Relaxed structures: Mg4Rh3Cu

Films of Mg4Rh3Cu with (100) faces were cut to different thicknesses. Each has the bulk's composition, and bare surfaces. Indices refer to the conventional cell of the ordered crystal (I4/mmm). On the cubic axes of the simpler crystal in which Cu and Rh aren't told apart, (100) is of the type {110}. The in-plane lattice was held at the bulk's, and all atoms relaxed.

Mg4Rh3Cu (I4/mmm), relaxed in r2SCAN:
{"group": "I4/mmm", "cell": {"a": 4.38, "c": 12.31}, "sites": [["Cu", "2b", 0, 0, 0.5], ["Mg", "8g", 0, 0.5, 0.1277], ["Rh", "2a", 0, 0, 0], ["Rh", "4e", 0, 0, 0.251]]}

Mg4Rh3Cu (I4/mmm), relaxed in PBEsol:
{"group": "I4/mmm", "cell": {"a": 4.371, "c": 12.268}, "sites": [["Cu", "2b", 0, 0, 0.5], ["Mg", "8g", 0, 0.5, 0.1275], ["Rh", "2a", 0, 0, 0], ["Rh", "4e", 0, 0, 0.2507]]}

The (100) surface of Mg4Rh3Cu (I4/mmm), 4.4 Å film, relaxed in r2SCAN:
16
Lattice="12.3096 0 0 0 4.38 0 0 0 15.1857" pbc="T T F"
Mg 1.603 0 6.21
Mg 4.62 0 6.216
Mg 7.69 0 6.216
Mg 10.707 0 6.21
Cu 0 2.19 6.814
Rh 3.059 2.19 6.813
Rh 9.251 2.19 6.813
Rh 6.155 2.19 6.952
Rh 0 0 8.234
Rh 3.096 0 8.373
Cu 6.155 0 8.372
Rh 9.213 0 8.373
Mg 1.535 2.19 8.97
Mg 4.552 2.19 8.976
Mg 7.758 2.19 8.976
Mg 10.775 2.19 8.97

The (100) surface of Mg4Rh3Cu (I4/mmm), 4.4 Å film, relaxed in PBEsol:
16
Lattice="12.2681 0 0 0 4.3712 0 0 0 15.1857" pbc="T T F"
Mg 1.583 0 6.168
Mg 4.622 0 6.182
Mg 7.647 0 6.182
Mg 10.685 0 6.168
Cu 0 2.186 6.828
Rh 3.074 2.186 6.872
Rh 9.194 2.186 6.872
Rh 6.134 2.186 6.961
Rh 0 0 8.224
Rh 3.06 0 8.314
Rh 9.208 0 8.314
Cu 6.134 0 8.358
Mg 1.512 2.186 9.003
Mg 4.551 2.186 9.018
Mg 7.717 2.186 9.018
Mg 10.756 2.186 9.003

The (100) surface of Mg4Rh3Cu (I4/mmm), 6.6 Å film, relaxed in r2SCAN:
24
Lattice="12.3096 0 0 0 4.38 0 0 0 17.3714" pbc="T T F"
Mg 4.614 0 6.367
Mg 7.695 0 6.367
Mg 1.605 0 6.489
Mg 10.705 0 6.489
Rh 3.093 2.19 6.577
Rh 6.155 2.19 6.648
Rh 9.216 2.19 6.577
Cu 0 2.19 6.722
Rh 0 0 8.686
Rh 3.137 0 8.686
Cu 6.155 0 8.686
Rh 9.172 0 8.686
Mg 1.638 2.19 8.686
Mg 4.605 2.19 8.686
Mg 7.704 2.19 8.686
Mg 10.671 2.19 8.686
Cu 0 2.19 10.65
Rh 6.155 2.19 10.724
Rh 3.093 2.19 10.794
Rh 9.216 2.19 10.794
Mg 1.605 0 10.882
Mg 10.705 0 10.882
Mg 4.614 0 11.005
Mg 7.695 0 11.005

The (100) surface of Mg4Rh3Cu (I4/mmm), 6.6 Å film, relaxed in PBEsol:
24
Lattice="12.2681 0 0 0 4.3712 0 0 0 17.3714" pbc="T T F"
Mg 4.601 0 6.353
Mg 7.667 0 6.353
Mg 1.599 0 6.479
Mg 10.669 0 6.479
Rh 3.094 2.186 6.594
Rh 6.134 2.186 6.646
Rh 9.174 2.186 6.594
Cu 0 2.186 6.724
Rh 0 0 8.686
Rh 3.126 0 8.686
Cu 6.134 0 8.686
Rh 9.142 0 8.686
Mg 1.625 2.186 8.686
Mg 4.598 2.186 8.686
Mg 7.67 2.186 8.686
Mg 10.643 2.186 8.686
Cu 0 2.186 10.647
Rh 6.134 2.186 10.725
Rh 3.094 2.186 10.777
Rh 9.174 2.186 10.777
Mg 1.599 0 10.892
Mg 10.669 0 10.892
Mg 4.601 0 11.019
Mg 7.667 0 11.019

The (100) surface of Mg4Rh3Cu (I4/mmm), 8.7 Å film, relaxed in r2SCAN:
32
Lattice="12.3096 0 0 0 4.38 0 0 0 19.5571" pbc="T T F"
Mg 4.626 0 6.319
Mg 7.684 0 6.319
Mg 1.622 0 6.36
Mg 10.687 0 6.36
Rh 3.113 2.19 6.637
Rh 9.197 2.19 6.637
Cu 0 2.19 6.738
Rh 6.155 2.19 6.749
Rh 0 0 8.444
Cu 6.155 0 8.54
Rh 3.116 0 8.598
Rh 9.193 0 8.598
Mg 1.594 2.19 8.754
Mg 4.603 2.19 8.814
Mg 7.707 2.19 8.814
Mg 10.716 2.19 8.754
Mg 1.552 0 10.743
Mg 10.758 0 10.743
Mg 4.561 0 10.804
Mg 7.748 0 10.804
Cu 0 2.19 11.017
Rh 3.038 2.19 10.959
Rh 9.271 2.19 10.959
Rh 6.155 2.19 11.113
Rh 0 0 12.809
Cu 6.155 0 12.819
Rh 3.042 0 12.92
Rh 9.268 0 12.92
Mg 1.529 2.19 13.238
Mg 4.533 2.19 13.197
Mg 7.777 2.19 13.197
Mg 10.78 2.19 13.238

The (100) surface of Mg4Rh3Cu (I4/mmm), 8.7 Å film, relaxed in PBEsol:
32
Lattice="12.2681 0 0 0 4.3712 0 0 0 19.5571" pbc="T T F"
Mg 1.623 0 6.323
Mg 4.617 0 6.277
Mg 7.651 0 6.277
Mg 10.645 0 6.323
Rh 3.129 2.186 6.677
Rh 9.139 2.186 6.677
Cu 0 2.186 6.753
Rh 6.134 2.186 6.764
Rh 0 0 8.401
Cu 6.134 0 8.497
Rh 3.109 0 8.567
Rh 9.16 0 8.567
Mg 1.582 2.186 8.772
Mg 4.599 2.186 8.849
Mg 7.669 2.186 8.849
Mg 10.686 2.186 8.772
Mg 1.535 0 10.708
Mg 10.733 0 10.708
Mg 4.552 0 10.785
Mg 7.716 0 10.785
Rh 3.025 2.186 10.99
Rh 9.243 2.186 10.99
Cu 0 2.186 11.06
Rh 6.134 2.186 11.156
Rh 0 0 12.793
Cu 6.134 0 12.804
Rh 3.005 0 12.88
Rh 9.263 0 12.88
Mg 4.511 2.186 13.234
Mg 7.757 2.186 13.234
Mg 1.517 2.186 13.281
Mg 10.751 2.186 13.281

The (100) surface of Mg4Rh3Cu (I4/mmm), 10.9 Å film, relaxed in r2SCAN:
40
Lattice="12.3096 0 0 0 4.38 0 0 0 21.7428" pbc="T T F"
Mg 1.599 0 6.436
Mg 4.612 0 6.351
Mg 7.698 0 6.351
Mg 10.71 0 6.436
Rh 3.08 2.19 6.598
Rh 9.229 2.19 6.598
Cu 0 2.19 6.734
Rh 6.155 2.19 6.692
Rh 0 0 8.584
Rh 3.112 0 8.646
Cu 6.155 0 8.602
Rh 9.198 0 8.646
Mg 1.6 2.19 8.731
Mg 4.594 2.19 8.723
Mg 7.716 2.19 8.723
Mg 10.709 2.19 8.731
Mg 1.572 0 10.871
Mg 4.591 0 10.871
Mg 7.718 0 10.871
Mg 10.737 0 10.871
Cu 0 2.19 10.871
Rh 3.078 2.19 10.871
Rh 6.155 2.19 10.871
Rh 9.231 2.19 10.871
Mg 1.6 2.19 13.012
Mg 4.594 2.19 13.02
Mg 7.716 2.19 13.02
Mg 10.709 2.19 13.012
Rh 3.112 0 13.097
Cu 6.155 0 13.141
Rh 9.198 0 13.097
Rh 0 0 13.159
Cu 0 2.19 15.009
Rh 3.08 2.19 15.145
Rh 6.155 2.19 15.051
Rh 9.229 2.19 15.145
Mg 1.599 0 15.307
Mg 10.71 0 15.307
Mg 4.612 0 15.392
Mg 7.698 0 15.392

The (100) surface of Mg4Rh3Cu (I4/mmm), 10.9 Å film, relaxed in PBEsol:
40
Lattice="12.2681 0 0 0 4.3712 0 0 0 21.7428" pbc="T T F"
Mg 4.599 0 6.33
Mg 7.669 0 6.33
Mg 1.593 0 6.418
Mg 10.675 0 6.418
Rh 3.082 2.186 6.631
Rh 9.186 2.186 6.631
Cu 0 2.186 6.749
Rh 6.134 2.186 6.703
Rh 0 0 8.576
Rh 3.097 0 8.636
Cu 6.134 0 8.586
Rh 9.171 0 8.636
Mg 1.588 2.186 8.744
Mg 4.585 2.186 8.739
Mg 7.683 2.186 8.739
Mg 10.68 2.186 8.744
Mg 1.565 0 10.871
Mg 4.578 0 10.871
Mg 7.69 0 10.871
Mg 10.703 0 10.871
Cu 0 2.186 10.871
Rh 3.07 2.186 10.871
Rh 6.134 2.186 10.871
Rh 9.198 2.186 10.871
Mg 1.588 2.186 12.999
Mg 4.585 2.186 13.004
Mg 7.683 2.186 13.004
Mg 10.68 2.186 12.999
Rh 3.097 0 13.107
Rh 9.171 0 13.107
Rh 0 0 13.167
Cu 6.134 0 13.157
Cu 0 2.186 14.994
Rh 6.134 2.186 15.04
Rh 3.082 2.186 15.112
Rh 9.186 2.186 15.112
Mg 1.593 0 15.325
Mg 10.675 0 15.325
Mg 4.599 0 15.413
Mg 7.669 0 15.413
